Relaxed structures: BN

In BN, one N atom in 18 was replaced by C or O. All runs used one cell of 36 atoms, in which the atoms and the lattice relaxed.

O substituting for N in BN (P63mc), 1 in 18, relaxed in PBEsol (VASP):
{"group": "R3m", "cell": {"a": 7.643, "c": 12.64}, "sites": [["B", "3a", 0, 0, 0.2778], ["B", "3a", 0, 0, 0.6111], ["B", "3a", 0, 0, 0.9479], ["B", "9b", 0.0948, 0.5474, 0.4415], ["B", "9b", 0.1108, 0.2217, 0.1107], ["B", "9b", 0.1111, 0.2222, 0.4439], ["B", "18c", 0.0001, 0.333, 0.2771], ["N", "3a", 0, 0, 0.1537], ["N", "3a", 0, 0, 0.4868], ["N", "9b", 0.1106, 0.5553, 0.3202], ["N", "9b", 0.111, 0.222, 0.9863], ["N", "9b", 0.1111, 0.5555, 0.9865], ["N", "18c", 0, 0.3333, 0.4865], ["O", "3a", 0, 0, 0.8234]]}
